Relaxed structures: SnGeO4

Films of SnGeO4 with (100) faces were cut to different thicknesses. Each has the bulk's composition, and bare surfaces. The in-plane lattice was held at the bulk's, and all atoms relaxed.

The (100) surface of SnGeO4 (P-421m), 4.6 Å film, relaxed in PBEsol (Quantum ESPRESSO):
12
Lattice="4.5998 0 0 0 6.1077 0 0 0 17.1428" pbc="T T F"
O 3.893 3.357 6.326
O 3.701 0.234 6.573
Ge 4.172 4.824 7.283
Sn 3.984 1.889 7.644
O 1.282 5.01 7.73
O 1.367 2.04 8.25
O 3.667 4.067 8.893
O 3.582 1.097 9.413
Sn 1.684 4.219 9.499
Ge 1.872 1.284 9.86
O 1.401 5.874 10.569
O 1.593 2.751 10.817

The (100) surface of SnGeO4 (P-421m), 6.9 Å film, relaxed in PBEsol (Quantum ESPRESSO):
18
Lattice="4.5998 0 0 0 6.1077 0 0 0 19.4421" pbc="T T F"
O 4.048 2.453 6.372
O 3.846 5.227 6.488
Sn 4.563 0.789 7.367
Ge 4.491 3.818 7.47
O 1.092 2.355 8.249
O 1.015 5.239 8.161
O 3.239 0.849 8.905
O 3.304 3.712 8.884
Ge 2.3 2.288 9.721
Sn 2.3 5.312 9.721
O 1.361 0.849 10.537
O 1.296 3.712 10.559
O 3.508 2.355 11.194
O 3.585 5.239 11.281
Ge 0.109 3.818 11.972
Sn 0.037 0.789 12.075
O 0.754 5.227 12.954
O 0.552 2.453 13.07

The (100) surface of SnGeO4 (P-421m), 9.2 Å film, relaxed in PBEsol (Quantum ESPRESSO):
24
Lattice="4.5998 0 0 0 6.1077 0 0 0 21.7414" pbc="T T F"
O 3.996 2.468 6.357
O 3.784 5.244 6.477
Sn 4.493 0.805 7.363
Ge 4.429 3.834 7.459
O 0.944 5.256 8.162
O 1.015 2.366 8.254
O 3.175 0.87 8.906
O 3.229 3.723 8.855
Ge 2.228 2.318 9.712
Sn 2.237 5.315 9.72
O 1.375 0.861 10.571
O 1.292 3.72 10.601
O 3.592 2.388 11.141
O 3.675 5.246 11.17
Sn 4.537 0.793 12.021
Ge 4.528 3.789 12.029
O 0.875 5.238 12.836
O 0.929 2.384 12.886
O 3.315 3.742 13.488
O 3.244 0.852 13.579
Ge 2.129 2.274 14.282
Sn 2.193 5.303 14.378
O 1.484 0.864 15.264
O 1.696 3.639 15.385
